Relaxed structures: RbKH2S2O6

A uniaxial stress strained RbKH2S2O6 along [001]. Positive strain is tensile. Indices refer to the conventional cell of the ordered crystal (P1). The atoms and the rest of the lattice relaxed, so that the only stress is the imposed one.

RbKH2S2O6 (P1), relaxed in HSE06 (VASP):
12
Lattice="1.3882 4.8147 0.0239 1.7456 -0.5497 5.5651 6.7072 0.0049 -0.0416" pbc="T T T"
O 5.388 3.477 0.38
H 4.403 3.529 0.504
O 2.66 3.421 0.947
S 2.286 1.97 1.047
K 5.83 0.418 1.83
O 3.23 1.328 1.989
O 6.715 2.935 3.514
Rb 3.974 3.796 3.698
S 7.57 2.276 4.525
O 7.111 0.852 4.656
H 5.435 0.775 5.037
O 4.445 0.842 5.158

RbKH2S2O6 (P1), relaxed in PBEsol (VASP):
12
Lattice="1.3466 4.7634 0.003 1.7322 -0.5792 5.4785 6.5127 0.0027 0.0048" pbc="T T T"
H 4.17 3.494 0.549
O 5.2 3.452 0.458
O 2.591 3.433 0.89
S 2.17 1.959 0.982
K 5.672 0.427 1.865
O 3.077 1.312 1.988
O 6.613 2.853 3.452
Rb 3.897 3.71 3.601
S 7.433 2.208 4.531
O 6.946 0.757 4.653
H 5.408 0.725 4.934
O 4.373 0.791 5.015

RbKH2S2O6 (P1), relaxed in r2SCAN (VASP):
12
Lattice="1.3641 4.7318 0.0029 1.7751 -0.5812 5.4584 6.6073 -0.0001 0.0256" pbc="T T T"
O 5.29 3.413 0.497
H 4.295 3.497 0.542
O 2.559 3.409 0.902
S 2.186 1.943 0.979
K 5.755 0.44 1.902
O 3.113 1.297 1.952
O 6.732 2.833 3.486
Rb 3.975 3.669 3.572
S 7.569 2.179 4.53
O 7.11 0.74 4.647
H 5.448 0.692 4.937
O 4.448 0.793 4.975

RbKH2S2O6 (P1), -3% uniaxial strain along [001], relaxed in HSE06 (VASP):
12
Lattice="1.3446 4.8607 0.0175 1.685 -0.5619 5.5984 6.5069 0.0017 -0.0487" pbc="T T T"
O 5.243 3.517 0.372
H 4.255 3.549 0.5
O 2.56 3.432 0.929
S 2.172 1.983 1.035
K 5.67 0.417 1.835
O 3.099 1.341 1.994
O 6.551 2.956 3.532
Rb 3.841 3.824 3.699
S 7.379 2.294 4.563
O 6.905 0.874 4.691
H 5.269 0.785 5.062
O 4.276 0.831 5.191

RbKH2S2O6 (P1), -3% uniaxial strain along [001], relaxed in PBEsol (VASP):
12
Lattice="1.3067 4.811 -0.0036 1.665 -0.588 5.505 6.3167 0.0033 -0.0128" pbc="T T T"
O 5.067 3.489 0.442
H 4.032 3.516 0.539
O 2.489 3.451 0.87
S 2.058 1.978 0.968
K 5.511 0.433 1.865
O 2.952 1.331 1.986
O 6.445 2.877 3.46
Rb 3.763 3.742 3.591
S 7.242 2.227 4.553
O 6.74 0.78 4.672
H 5.235 0.741 4.948
O 4.194 0.791 5.038

RbKH2S2O6 (P1), -3% uniaxial strain along [001], relaxed in r2SCAN (VASP):
12
Lattice="1.326 4.7776 0.0009 1.7129 -0.5852 5.4867 6.4073 0.0042 0.015" pbc="T T T"
H 4.152 3.519 0.539
O 5.153 3.454 0.489
O 2.466 3.428 0.883
S 2.077 1.964 0.968
K 5.592 0.45 1.912
O 2.99 1.317 1.954
O 6.564 2.861 3.502
Rb 3.845 3.703 3.566
S 7.378 2.204 4.564
O 6.903 0.769 4.68
H 5.28 0.713 4.957
O 4.276 0.798 5.002

RbKH2S2O6 (P1), -1.5% uniaxial strain along [001], relaxed in HSE06 (VASP):
12
Lattice="1.3654 4.8357 0.0224 1.7164 -0.5542 5.5812 6.6077 0.0016 -0.0445" pbc="T T T"
O 5.316 3.495 0.377
H 4.329 3.537 0.504
O 2.609 3.425 0.939
S 2.229 1.974 1.042
K 5.752 0.417 1.833
O 3.166 1.333 1.992
O 6.632 2.946 3.524
Rb 3.907 3.807 3.701
S 7.475 2.285 4.544
O 7.009 0.863 4.673
H 5.352 0.78 5.05
O 4.361 0.836 5.175

RbKH2S2O6 (P1), -1.5% uniaxial strain along [001], relaxed in PBEsol (VASP):
12
Lattice="1.3268 4.7859 0.0008 1.6995 -0.5822 5.4909 6.4145 0.0032 -0.0033" pbc="T T T"
H 4.101 3.505 0.545
O 5.133 3.47 0.452
O 2.54 3.442 0.88
S 2.114 1.968 0.975
K 5.592 0.431 1.866
O 3.014 1.321 1.986
O 6.531 2.866 3.457
Rb 3.831 3.724 3.598
S 7.339 2.219 4.543
O 6.844 0.77 4.664
H 5.322 0.734 4.94
O 4.284 0.792 5.025

RbKH2S2O6 (P1), -1.5% uniaxial strain along [001], relaxed in r2SCAN (VASP):
12
Lattice="1.345 4.7538 0.0022 1.7443 -0.5827 5.4724 6.5065 0.0022 0.0205" pbc="T T T"
O 5.221 3.433 0.494
H 4.224 3.508 0.541
O 2.511 3.418 0.892
S 2.131 1.953 0.973
K 5.673 0.446 1.907
O 3.05 1.306 1.953
O 6.649 2.848 3.494
Rb 3.91 3.684 3.569
S 7.474 2.192 4.548
O 7.007 0.755 4.664
H 5.364 0.703 4.947
O 4.362 0.795 4.988

RbKH2S2O6 (P1), +1.5% uniaxial strain along [001], relaxed in HSE06 (VASP):
12
Lattice="1.4117 4.7965 0.0246 1.7732 -0.5455 5.5483 6.8087 0.0083 -0.042" pbc="T T T"
O 5.466 3.462 0.376
H 4.483 3.524 0.5
O 2.713 3.418 0.954
S 2.346 1.966 1.053
K 5.906 0.415 1.827
O 3.299 1.325 1.987
O 6.793 2.927 3.498
Rb 4.041 3.789 3.697
S 7.662 2.269 4.497
O 7.209 0.844 4.63
H 5.515 0.772 5.024
O 4.527 0.846 5.143

RbKH2S2O6 (P1), +1.5% uniaxial strain along [001], relaxed in PBEsol (VASP):
12
Lattice="1.3666 4.7435 0.0047 1.7637 -0.5764 5.4653 6.6097 0.0025 0.0114" pbc="T T T"
O 5.266 3.435 0.461
H 4.238 3.485 0.552
O 2.644 3.427 0.899
S 2.228 1.952 0.989
K 5.749 0.422 1.865
O 3.141 1.304 1.989
O 6.692 2.841 3.445
Rb 3.962 3.699 3.605
S 7.523 2.199 4.515
O 7.044 0.746 4.64
H 5.494 0.717 4.925
O 4.46 0.791 5.004

RbKH2S2O6 (P1), +1.5% uniaxial strain along [001], relaxed in r2SCAN (VASP):
12
Lattice="1.383 4.7112 0.0024 1.8024 -0.5802 5.4459 6.7045 -0.002 0.027" pbc="T T T"
O 5.36 3.394 0.495
H 4.367 3.487 0.539
O 2.604 3.401 0.912
S 2.241 1.933 0.986
K 5.832 0.434 1.894
O 3.177 1.289 1.95
O 6.807 2.819 3.474
Rb 4.035 3.655 3.575
S 7.657 2.165 4.508
O 7.205 0.725 4.627
H 5.525 0.682 4.928
O 4.528 0.791 4.963

RbKH2S2O6 (P1), +3% uniaxial strain along [001], relaxed in HSE06 (VASP):
12
Lattice="1.4389 4.7818 0.023 1.798 -0.5424 5.5317 6.9094 0.0173 -0.0441" pbc="T T T"
O 5.543 3.451 0.37
H 4.562 3.521 0.493
O 2.77 3.421 0.959
S 2.408 1.968 1.058
K 5.98 0.416 1.821
O 3.368 1.327 1.984
O 6.874 2.921 3.48
Rb 4.112 3.789 3.691
S 7.754 2.263 4.468
O 7.305 0.837 4.605
H 5.594 0.772 5.009
O 4.608 0.854 5.127

RbKH2S2O6 (P1), +3% uniaxial strain along [001], relaxed in PBEsol (VASP):
12
Lattice="1.3889 4.7259 0.0039 1.7909 -0.5749 5.4535 6.7075 0.0053 0.0134" pbc="T T T"
O 5.335 3.422 0.459
H 4.31 3.478 0.55
O 2.7 3.424 0.906
S 2.289 1.948 0.995
K 5.823 0.418 1.86
O 3.208 1.3 1.989
O 6.767 2.831 3.433
Rb 4.027 3.692 3.607
S 7.611 2.189 4.494
O 7.138 0.735 4.622
H 5.574 0.711 4.916
O 4.543 0.791 4.994

RbKH2S2O6 (P1), +3% uniaxial strain along [001], relaxed in r2SCAN (VASP):
12
Lattice="1.404 4.692 0.0012 1.828 -0.5791 5.4343 6.8037 -0.0017 0.0265" pbc="T T T"
O 5.433 3.375 0.49
H 4.442 3.478 0.535
O 2.654 3.395 0.921
S 2.299 1.927 0.994
K 5.91 0.428 1.885
O 3.244 1.283 1.949
O 6.883 2.807 3.461
Rb 4.097 3.646 3.577
S 7.745 2.153 4.484
O 7.299 0.711 4.604
H 5.601 0.673 4.918
O 4.606 0.79 4.954

RbKH2S2O6 (P1), +3% uniaxial strain along [001], other dimensions held, relaxed in HSE06 (VASP):
12
Lattice="1.4287 4.8144 0.0244 1.7996 -0.5493 5.5641 6.9099 0.003 -0.0428" pbc="T T T"
O 5.539 3.469 0.361
H 4.557 3.532 0.493
O 2.771 3.426 0.967
S 2.409 1.973 1.07
K 5.976 0.4 1.827
O 3.371 1.332 1.995
O 6.861 2.928 3.505
Rb 4.103 3.812 3.719
S 7.746 2.271 4.491
O 7.301 0.845 4.632
H 5.591 0.773 5.045
O 4.605 0.847 5.17

RbKH2S2O6 (P1), +3% uniaxial strain along [001], other dimensions held, relaxed in PBEsol (VASP):
12
Lattice="1.387 4.7637 0.0029 1.7845 -0.5795 5.4782 6.7079 0.0029 0.0056" pbc="T T T"
O 5.336 3.448 0.445
H 4.311 3.496 0.545
O 2.704 3.436 0.907
S 2.293 1.961 1.001
K 5.817 0.411 1.858
O 3.214 1.314 1.994
O 6.753 2.849 3.445
Rb 4.02 3.727 3.623
S 7.6 2.208 4.505
O 7.128 0.754 4.636
H 5.565 0.723 4.937
O 4.534 0.795 5.024

RbKH2S2O6 (P1), +3% uniaxial strain along [001], other dimensions held, relaxed in r2SCAN (VASP):
12
Lattice="1.4044 4.7309 0.0035 1.8267 -0.5806 5.4602 6.8042 -0.0006 0.0256" pbc="T T T"
O 5.435 3.405 0.484
H 4.444 3.499 0.535
O 2.66 3.41 0.927
S 2.305 1.941 1.004
K 5.909 0.425 1.889
O 3.252 1.298 1.957
O 6.875 2.832 3.482
Rb 4.094 3.684 3.599
S 7.741 2.178 4.502
O 7.296 0.736 4.624
H 5.598 0.69 4.944
O 4.602 0.8 4.988
